In7Sn5 (Pmm2)

The starting structure is a calculated one from the Alexandria database (agm005538273).

r2SCAN: meta-GGA DFT (our DFT code), gave the structure
PBEsol: plane-wave DFT (our DFT code), relaxed for itself
SevenNet-0: machine-learned potential, relaxed for itself
HSE06: hybrid DFT (our DFT code), relaxed for itself

Computing times, on virtual CPUs of a shared AMD EPYC server
Method | k-points | One run
r2SCAN (our DFT code) | 10×3×4 | 2.8 min on 1 CPU
r2SCAN (GPAW) | 10×3×4 | not given
PBEsol (our DFT code) | 10×3×4 | 85 s on 1 CPU
mBEEF (VASP) | 10×3×4 | not given
r2SCAN+SOC (our DFT code) | 10×3×4 | 1.9 min on 4 CPUs
HSE06 (our DFT code) | 10×3×4 | 1.9 min on 8 CPUs
SevenNet-0 | n/a | under 1 s on 1 CPU
One run is the wall time to compute the 12-atom cell from scratch, at fixed geometry with those k-points, plus any analysis of its bands, orbitals and charges, which differs between methods.

HSE06 tends to make a metal's bands too wide and its moments too large, so a GGA is often nearer to measurement. The density of states is a broadened average over interpolated bands, and can be 20% or more from the value at the Fermi level itself.

data_In7Sn5
_symmetry_space_group_name_H-M 'Pmm2'
_symmetry_Int_Tables_number 25
_cell_length_a 3.438
_cell_length_b 10.334
_cell_length_c 9.058
_cell_angle_alpha 90
_cell_angle_beta 90
_cell_angle_gamma 90
loop_
_atom_site_label
_atom_site_fract_x
_atom_site_fract_y
_atom_site_fract_z
In1 0 0 0.0007
In2 0 0 0.4971
In3 0.5 0.5 0.2541
In4 0 0.3325 0.5
In5 0.5 0.1663 0.7508
Sn1 0.5 0.5 0.7505
Sn2 0 0.3363 0.0012
Sn3 0.5 0.1689 0.247

Formation energy (eV/atom): r2SCAN gives 0.097, PBEsol gives −0.005, SevenNet-0 gives 0.001, HSE06 gives 0.066
Bulk modulus (GPa): PBEsol gives 48, HSE06 gives 43
Density of states within 0.4 eV of E_F (states/eV per atom): r2SCAN gives 0.44, PBEsol gives 0.46, HSE06 gives 0.41

At 0 K, HSE06 finds no imaginary vibration at the zone centre, though SevenNet-0 finds it unstable, with imaginary vibration at the zone centre (down to 26i cm⁻¹). In r2SCAN it is unstable against its elements.